Relaxed structures: Fe3Ni

Films of Fe3Ni with (111) faces were cut to different thicknesses. Each has the bulk's composition, and bare surfaces. The in-plane lattice was held at the bulk's, and all atoms relaxed.

Fe3Ni (Pm-3m), spin-polarized, relaxed in PBEsol (Quantum ESPRESSO):
{"group": "Pm-3m", "cell": {"a": 3.516}, "sites": [["Fe", "3c", 0, 0.5, 0.5], ["Ni", "1a", 0, 0, 0]]}

The (111) surface of Fe3Ni (Pm-3m), 4.0 Å film, spin-polarized, relaxed in PBEsol (Quantum ESPRESSO):
8
Lattice="4.9739 0 0 -2.4869 4.3075 0 0 0 15.012" pbc="T T F"
Fe 0 1.43 6.455
Fe -1.249 3.592 6.455
Fe 1.249 3.592 6.455
Ni 2.487 1.436 6.559
Ni 0 2.872 8.453
Fe 1.238 0.715 8.557
Fe 3.735 0.715 8.557
Fe 2.487 2.877 8.557
